Relaxed structures: V2MnBr6

One point defect at a time was put into V2MnBr6: Mn-on-V antisite; Br vacancy (next to 1 Mn and 2 V); Br vacancy (next to 3 V). The perfect cell has 27 atoms. Its lattice was held, and the atoms relaxed.

V2MnBr6 (C2/m), spin-polarized, not the ground state, relaxed in rVV10:
{"group": "C2/m", "cell": {"a": 13.887, "b": 3.859, "c": 9.039, "beta": 103.64}, "sites": [["Br", "4i", 0.0311, 0, 0.3072], ["Br", "4i", 0.14, 0.5, 0.0319], ["Br", "4i", 0.1979, 0.5, 0.6354], ["Mn", "2a", 0, 0, 0], ["V", "4i", 0.1665, 0.5, 0.3334]]}

A neutral Mn-on-V antisite in V2MnBr6 (C2/m), 27-atom cell, spin-polarized, not the ground state, relaxed in r2SCAN+rVV10:
27
Lattice="-2.8481 0 8.5757 6.9863 -5.7173 0.41 6.9863 5.7173 0.41" pbc="T T T"
Mn 0 0.001 0
Mn 6.986 -1.906 0.411
Mn 6.986 1.905 0.41
Br 8.821 -3.812 0.809
Br 8.821 0 0.809
Br 8.823 3.812 0.806
Br -0.414 0 2.645
V 1.38 -1.906 2.995
V 1.378 1.906 2.996
Br 6.569 -1.906 3.057
Br 6.572 1.906 3.055
Br 3.165 0 3.383
V 8.364 0 3.406
Br 10.156 -1.906 3.755
Br 10.151 1.905 3.793
Br 0.978 -1.906 5.602
Br 0.949 1.878 5.597
V 2.76 -3.811 5.99
V 2.76 0 5.99
Br 7.935 0.028 6.007
Mn 2.759 3.812 5.989
Br 4.552 -1.906 6.34
Br 4.579 1.879 6.346
Br 11.566 0.026 6.756
Br 2.301 -3.812 8.588
Br 2.301 0.001 8.588
Br 2.296 3.812 8.624

A neutral Mn-on-V antisite in V2MnBr6 (C2/m), 27-atom cell, spin-polarized, not the ground state, relaxed in rVV10:
27
Lattice="-2.7366 0 8.6147 6.9266 -5.7887 0.4828 6.9266 5.7887 0.4828" pbc="T T T"
Mn 6.925 -1.93 0.485
Br 8.775 -3.86 0.895
Br 8.775 0.001 0.895
Br 8.777 3.859 0.89
Br -0.407 0 2.674
V 1.397 -1.93 3.031
Br 6.515 -1.93 3.161
Br 6.52 1.929 3.157
Br 3.19 0.001 3.432
V 8.321 -3.859 3.516
V 8.321 0 3.516
Br 10.121 -1.93 3.874
Br 10.116 1.929 3.915
Br 1.007 -1.93 5.664
Br 0.974 1.899 5.66
V 2.796 -3.859 6.064
V 2.796 0 6.064
Br 7.9 0.031 6.142
Mn 2.796 3.859 6.068
Br 4.596 -1.93 6.422
Br 4.629 1.9 6.428
Br 11.556 0.029 6.911
Mn -2.737 0 8.613
Br 2.337 -3.861 8.688
Br 2.337 0.001 8.688
Br 2.33 3.859 8.729
Mn 4.189 1.929 9.096

A neutral Br vacancy (next to 1 Mn and 2 V) in V2MnBr6 (C2/m), 27-atom cell, spin-polarized, not the ground state, relaxed in r2SCAN+rVV10:
26
Lattice="-2.8481 0 8.5757 6.9863 -5.7173 0.41 6.9863 5.7173 0.41" pbc="T T T"
Mn 6.982 -5.711 0.431
Mn 6.982 1.9 0.431
Br 8.834 -3.783 0.797
Br 8.834 -0.028 0.797
Br 8.808 3.812 0.822
Br -0.414 0.075 2.647
Br 6.573 1.831 3.057
V 8.385 -3.704 3.391
V 8.385 -0.108 3.391
Br 3.136 -0.014 3.387
V 8.322 3.812 3.415
Br 10.215 -1.906 3.81
Br 10.122 1.919 3.797
Br 0.945 -1.906 5.613
Br 0.971 1.938 5.588
V 2.734 0.005 5.983
Br 7.957 -0.033 5.998
V 2.775 3.812 6.003
Br 4.548 -1.906 6.286
Br 4.548 1.891 6.359
V 9.72 1.901 6.393
Br 11.534 0.015 6.769
Br 2.323 -3.772 8.611
Br 2.323 -0.039 8.611
Br 2.304 3.812 8.602
Mn 4.199 -1.906 8.906

A neutral Br vacancy (next to 1 Mn and 2 V) in V2MnBr6 (C2/m), 27-atom cell, spin-polarized, not the ground state, relaxed in rVV10:
26
Lattice="-2.7366 0 8.6147 6.9266 -5.7887 0.4828 6.9266 5.7887 0.4828" pbc="T T T"
Mn 6.91 1.924 0.51
Br 8.755 -3.811 0.915
Br 8.755 -0.048 0.915
Br 8.757 3.859 0.905
Mn 13.836 0.005 0.993
Br -0.411 0.057 2.694
Br 6.515 1.873 3.177
Br 3.188 -0.027 3.431
V 8.348 -3.806 3.535
V 8.348 -0.054 3.535
V 8.293 3.859 3.521
Br 10.125 -1.93 3.941
Br 10.115 1.957 3.913
Br 0.989 -1.93 5.669
Br 0.995 1.948 5.672
V 2.783 0.005 6.05
V 2.799 3.859 6.095
Br 7.921 -0.018 6.154
Br 4.627 -1.93 6.302
Br 4.592 1.922 6.441
V 9.71 1.925 6.533
Br 11.518 0.008 6.924
Br 2.36 -3.81 8.696
Br 2.36 -0.049 8.696
Br 2.329 3.859 8.713
Mn 4.259 -1.93 8.905

A neutral Br vacancy (next to 3 V) in V2MnBr6 (C2/m), 27-atom cell, spin-polarized, not the ground state, relaxed in r2SCAN+rVV10:
26
Lattice="-2.8481 0 8.5757 6.9863 -5.7173 0.41 6.9863 5.7173 0.41" pbc="T T T"
Mn 6.995 -1.906 0.412
Br 8.866 3.812 0.792
Br 8.841 -3.777 0.86
Br 8.841 -0.035 0.86
Br -0.393 -0.012 2.623
V 1.41 -1.906 2.983
Br 6.593 1.918 3.032
Br 6.534 -1.906 3.079
Br 3.157 0.052 3.39
V 8.328 -3.756 3.462
V 8.328 -0.056 3.462
Br 10.143 1.853 3.8
Br 0.979 -1.906 5.588
Br 0.937 1.904 5.621
V 2.752 0.006 5.988
Br 7.923 0.002 6.031
Br 4.547 -1.906 6.336
Br 4.525 1.932 6.29
V 9.665 -1.906 6.356
V 9.739 1.9 6.398
Br 11.512 -0.026 6.7
Br 2.323 -3.819 8.589
Mn -2.805 0 8.555
Br 2.323 0.007 8.589
Br 2.341 3.812 8.585
Mn 4.181 1.906 8.965

A neutral Br vacancy (next to 3 V) in V2MnBr6 (C2/m), 27-atom cell, spin-polarized, not the ground state, relaxed in rVV10:
26
Lattice="-2.7366 0 8.6147 6.9266 -5.7887 0.4828 6.9266 5.7887 0.4828" pbc="T T T"
Br 8.799 -3.826 0.945
Br 8.799 -0.033 0.945
Br 8.822 3.859 0.877
Br -0.399 -0.023 2.65
V 1.424 -1.93 3.019
Br 6.527 1.953 3.133
Br 6.497 -1.93 3.185
Br 3.181 0.051 3.436
V 8.273 -3.817 3.569
V 8.273 -0.042 3.569
Br 10.107 1.879 3.919
Br 1.01 -1.93 5.651
Br 0.974 1.935 5.675
V 2.791 0.006 6.061
Br 7.901 -0.005 6.158
Br 4.596 -1.93 6.415
Br 4.573 1.958 6.373
V 9.64 -1.93 6.521
V 9.718 1.924 6.544
Br 11.499 -0.028 6.856
Mn -2.694 -0.001 8.594
Br 2.364 -3.865 8.687
Br 2.364 0.006 8.687
Br 2.374 3.859 8.703
Mn 4.207 -1.93 9.093
Mn 4.233 1.931 9.077
